Relaxed structures: Zr3Te2Se

In Zr3Te2Se, every Zr atom was replaced by Ti, Sn or Hf. Each began in the structure of Zr3Te2Se, and the atoms and the lattice relaxed within its symmetry.

Zr3Te2Se (R32), relaxed in vdW-DF3-opt2 (Quantum ESPRESSO):
{"group": "R32", "cell": {"a": 6.412, "c": 11.401}, "sites": [["Se", "3b", 0, 0, 0.5], ["Te", "6c", 0, 0, 0.1614], ["Zr", "9d", 0, 0.6529, 0]]}

Zr3Te2Se (R32), relaxed in r2SCAN+SOC (our DFT code):
{"group": "R32", "cell": {"a": 6.471, "c": 11.38}, "sites": [["Se", "3b", 0, 0, 0.5], ["Te", "6c", 0, 0, 0.1621], ["Zr", "9d", 0, 0.654, 0]]}

Zr3Te2Se (R32), relaxed in optB88-vdW (CP2K):
{"group": "R32", "cell": {"a": 6.511, "c": 11.514}, "sites": [["Se", "3a", 0, 0, 0], ["Te", "6c", 0, 0, 0.3385], ["Zr", "9e", 0, 0.6526, 0.5]]}

Ti3Te2Se (R32), relaxed in r2SCAN+SOC (our DFT code):
{"group": "R32", "cell": {"a": 6.226, "c": 10.677}, "sites": [["Se", "3b", 0, 0, 0.5], ["Te", "6c", 0, 0, 0.1623], ["Ti", "9d", 0, 0.6526, 0]]}

Ti3Te2Se (R32), relaxed in HISS (our DFT code):
{"group": "R32", "cell": {"a": 6.137, "c": 10.582}, "sites": [["Se", "3a", 0, 0, 0], ["Te", "6c", 0, 0, 0.3388], ["Ti", "9e", 0, 0.651, 0.5]]}

Ti3Te2Se (R32), relaxed in optB88-vdW (CP2K):
{"group": "R32", "cell": {"a": 6.287, "c": 10.763}, "sites": [["Se", "3a", 0, 0, 0], ["Te", "6c", 0, 0, 0.3375], ["Ti", "9e", 0, 0.6523, 0.5]]}

Sn3Te2Se (R32), unstable to distortion according to a learned potential, relaxed in r2SCAN (our DFT code):
{"group": "R32", "cell": {"a": 7.219, "c": 12.217}, "sites": [["Se", "3b", 0, 0, 0.5], ["Sn", "9d", 0, 0.6477, 0], ["Te", "6c", 0, 0, 0.1607]]}

Sn3Te2Se (R32), unstable to distortion according to a learned potential, relaxed in r2SCAN+SOC (our DFT code):
{"group": "R32", "cell": {"a": 7.218, "c": 12.215}, "sites": [["Se", "3a", 0, 0, 0], ["Sn", "9e", 0, 0.6467, 0.5], ["Te", "6c", 0, 0, 0.3396]]}

Sn3Te2Se (R32), unstable to distortion according to a learned potential, relaxed in HISS (our DFT code):
{"group": "R32", "cell": {"a": 7.191, "c": 12.157}, "sites": [["Se", "3a", 0, 0, 0], ["Sn", "9e", 0, 0.6478, 0.5], ["Te", "6c", 0, 0, 0.3394]]}

Sn3Te2Se (R32), unstable to distortion according to a learned potential, relaxed in optB88-vdW (CP2K):
{"group": "R32", "cell": {"a": 7.402, "c": 12.419}, "sites": [["Se", "3b", 0, 0, 0.5], ["Sn", "9d", 0, 0.6497, 0], ["Te", "6c", 0, 0, 0.1625]]}

Hf3Te2Se (R32), relaxed in LDA (VASP):
{"group": "R32", "cell": {"a": 6.237, "c": 11.211}, "sites": [["Hf", "9e", 0, 0.6518, 0.5], ["Se", "3a", 0, 0, 0], ["Te", "6c", 0, 0, 0.339]]}

Hf3Te2Se (R32), relaxed in vdW-DF3-opt2 (Quantum ESPRESSO):
{"group": "R32", "cell": {"a": 6.316, "c": 11.394}, "sites": [["Hf", "9e", 0, 0.6519, 0.5], ["Se", "3a", 0, 0, 0], ["Te", "6c", 0, 0, 0.3388]]}

Hf3Te2Se (R32), relaxed in r2SCAN+SOC (our DFT code):
{"group": "R32", "cell": {"a": 6.366, "c": 11.33}, "sites": [["Hf", "9e", 0, 0.6532, 0.5], ["Se", "3a", 0, 0, 0], ["Te", "6c", 0, 0, 0.3381]]}

Hf3Te2Se (R32), relaxed in HSE06 (our DFT code):
{"group": "R32", "cell": {"a": 6.343, "c": 11.326}, "sites": [["Hf", "9d", 0, 0.6533, 0], ["Se", "3b", 0, 0, 0.5], ["Te", "6c", 0, 0, 0.1618]]}

Hf3Te2Se (R32), relaxed in HISS (our DFT code):
{"group": "R32", "cell": {"a": 6.333, "c": 11.289}, "sites": [["Hf", "9e", 0, 0.6537, 0.5], ["Se", "3a", 0, 0, 0], ["Te", "6c", 0, 0, 0.338]]}

Hf3Te2Se (R32), relaxed in optB88-vdW (CP2K):
{"group": "R32", "cell": {"a": 6.409, "c": 11.469}, "sites": [["Hf", "9d", 0, 0.6519, 0], ["Se", "3b", 0, 0, 0.5], ["Te", "6c", 0, 0, 0.1616]]}

Ti3Te2Se (R32), held on the lattice of Zr3Te2Se, relaxed in r2SCAN (our DFT code):
{"group": "R32", "cell": {"a": 6.472, "c": 11.381}, "sites": [["Se", "3a", 0, 0, 0], ["Te", "6c", 0, 0, 0.3359], ["Ti", "9e", 0, 0.654, 0.5]]}

Ti3Te2Se (R32), held on the lattice of Zr3Te2Se, relaxed in r2SCAN+SOC (our DFT code):
{"group": "R32", "cell": {"a": 6.471, "c": 11.382}, "sites": [["Se", "3b", 0, 0, 0.5], ["Te", "6c", 0, 0, 0.1641], ["Ti", "9d", 0, 0.6539, 0]]}

Ti3Te2Se (R32), held on the lattice of Zr3Te2Se, relaxed in HISS (our DFT code):
{"group": "R32", "cell": {"a": 6.412, "c": 11.309}, "sites": [["Se", "3b", 0, 0, 0.5], ["Te", "6c", 0, 0, 0.1613], ["Ti", "9d", 0, 0.649, 0]]}

Ti3Te2Se (R32), held on the lattice of Zr3Te2Se, relaxed in optB88-vdW (CP2K):
{"group": "R32", "cell": {"a": 6.511, "c": 11.515}, "sites": [["Se", "3b", 0, 0, 0.5], ["Te", "6c", 0, 0, 0.1641], ["Ti", "9d", 0, 0.6539, 0]]}
